Relaxed structures: VOBr

Biaxial strain was applied to a sheet of VOBr in its plane. Positive strain is tensile. Only the atoms relaxed in the strained cells.

A sheet of VOBr, +1% biaxial strain in its plane, spin-polarized, relaxed in PBEsol (Quantum ESPRESSO):
6
Lattice="3.3973 0 0 0 3.8752 0 0 0 18.4146" pbc="T T F"
Br 0 1.938 6.614
V 1.699 1.938 8.443
O 1.699 0 8.778
O 0 1.938 9.636
V 0 0 9.971
Br 1.699 0 11.8

A sheet of VOBr, +2% biaxial strain in its plane, spin-polarized, relaxed in PBEsol (Quantum ESPRESSO):
6
Lattice="3.4309 0 0 0 3.9136 0 0 0 18.4146" pbc="T T F"
Br 0 1.957 6.64
V 1.715 1.957 8.463
O 1.715 0 8.78
O 0 1.957 9.635
V 0 0 9.952
Br 1.715 0 11.775

A sheet of VOBr, +4% biaxial strain in its plane, spin-polarized, relaxed in PBEsol (Quantum ESPRESSO):
6
Lattice="3.4982 0 0 0 3.9903 0 0 0 18.4146" pbc="T T F"
Br 0 1.995 6.682
V 1.749 1.995 8.494
O 1.749 0 8.788
O 0 1.995 9.627
V 0 0 9.92
Br 1.749 0 11.732
